In4AlSb4As (Imm2)

This crystal was derived from In4GaP4As (Imm2; itself made from InP by substitution) by replacing Ga by Al, then replacing P by Sb.

How was it computed?
VASP relaxed the cell in PBE, with PBE PAW potentials (Al, As, In_d, Sb), a 520 eV cutoff, Gaussian smearing of 0.1 eV. A copy was also relaxed with the machine-learned potential PET-OMat-S.

Computing times, on virtual CPUs of a shared server
Method | k-points | One run
PBE (VASP) | 6×6×6 | 2.6 min on 6 CPUs
PET-OMat-S | n/a | under 1 s on 1 CPU
One run is the wall time to compute the 10-atom cell from scratch, at fixed geometry with those k-points, plus any analysis of its bands, orbitals and charges, which differs between methods.

What does the calculation predict?
Formation energy (eV/atom): PBE gives −0.139, PET-OMat-S gives −0.131
Volume per atom (Å³): PBE gives 33.75, PET-OMat-S gives 33.76
Bulk modulus (GPa): PET-OMat-S gives 41

It has no band gap in PBE.

What is known of its stability?
At 0 K, PET-OMat-S finds no imaginary vibration in a supercell of 40 atoms.

Where are the atoms?
The crystal is orthorhombic (Imm2). Its primitive cell in POSCAR format:
In4AlSb4As
1.0
0 -4.574 0
-4.5748 0 0
2.2874 -2.287 -16.1307
Sb Al As In
4 1 1 4
Direct
0.8489 0.6511 0.3023
0.2434 0.2566 0.5133
0.6513 0.8487 0.6974
0.454 0.046 0.0921
0.1973 0.8027 0.6054
0.0525 0.4475 0.8951
0.0065 0.9935 0.987
0.4015 0.5985 0.197
0.7964 0.2036 0.4073
0.5984 0.4016 0.8033

Al has 4 Sb at 2.73 Å.